Crystal record: Cr2Ag10Al3 (Immm)

The starting structure is that of Au2Al (Pnnm), with the Al on one of its sites replaced by Cr, and Au replaced by Ag.

VASP relaxed the atoms and the lattice in PBE, with PBE PAW potentials (Al, Cr_pv, Ag), a 520 eV cutoff, Gaussian smearing of 0.1 eV and 3×2×9 k-points along the computed cell's own vectors. The spins are collinear and spin–orbit coupling is left out, so no moment has an orbital part. An atom's moment is the part within a sphere round it, so the atoms' moments needn't add up to the cell's. In a test, such moments on V to Ni lay typically 0.2 to 0.4 μB from measured ordered moments. In a test, a search of spin orders like the one below ended with antiparallel spins for three in four known antiferromagnets, and with parallel ones for seven in eight ferromagnets.

Computing times, on virtual CPUs of a shared server
Method | k-points | Work | Runs | Total CPU time
PBE (VASP) | 3×2×9 | 1 cell of 30 atoms, relaxed | 20 | 28 h
A total includes any relaxation, mostly from another method's geometry, and further runs for band edges, spin states, other properties or references, whose cells and meshes can differ.

The atoms moved far, or the cell changed much in shape, as it relaxed. So its bonds may not be those of the starting structure. The PBE formation energy is against the pure elements, each relaxed by the same method, and has no fitted corrections. In a test on known compounds, such values lay typically 0.05 eV per atom from measured enthalpies, and over 0.18 in one case of ten.

The crystal is orthorhombic (Immm). Its 30-atom cell in POSCAR format:
Cr2Ag10Al3
1.0
8.6947 0 0
0 14.5406 0
0 0 4.0356
Al Cr Ag
6 4 20
Direct
0 0 0
0.5 0.5 0.5
0 0.2058 0
0 0.7942 0
0.5 0.2942 0.5
0.5 0.7058 0.5
0 0.4058 0
0 0.5942 0
0.5 0.0942 0.5
0.5 0.9058 0.5
0.3329 0 0
0.6671 0 0
0.8329 0.5 0.5
0.1671 0.5 0.5
0.336 0.2007 0
0.664 0.7993 0
0.836 0.2993 0.5
0.164 0.7007 0.5
0.3379 0.4005 0
0.6621 0.5995 0
0.8379 0.0995 0.5
0.1621 0.9005 0.5
0.3379 0.5995 0
0.6621 0.4005 0
0.8379 0.9005 0.5
0.1621 0.0995 0.5
0.336 0.7993 0
0.664 0.2007 0
0.836 0.7007 0.5
0.164 0.2993 0.5

Spin moments in μB, in the same order of atoms:
PBE: 0.00 0.00 −0.01 0.01 0.01 −0.01 3.58 −3.58 −3.58 3.58 0.00 0.00 0.00 0.00 −0.02 0.02 0.02 −0.02 0.01 −0.01 −0.01 0.01 −0.01 0.01 0.01 −0.01 0.02 −0.02 −0.02 0.02

Net spin moment of the 30-atom cell: PBE gives 0.00 μB
Formation energy: PBE gives 0.079 eV/atom
Volume: PBE gives 17.01 Å³ per atom

In PBE the state given has antiparallel spins that cancel, and no gap or one of under 0.1 eV. Its spins started with sizes of 3 μB on Cr. The crystal was first relaxed from a start with parallel spins, and two other patterns of signs were then tried at that geometry. The lower lay 126 meV per atom of Cr below the first state, so it was relaxed in its turn and is the one given. The first had parallel spins, with a net moment of 16.03 μB for this cell. An order that wasn't tried may lie lower. The relaxation kept the symmetry of the atoms and their starting spins. Any distortions of under 0.02 Å were then averaged out. The crystal started in the space group Pnnm and ended in Immm. That change may belong to this one state at 0 K, and need not be seen in a sample.

As the formation energy is positive, the crystal is unstable against its elements in this method.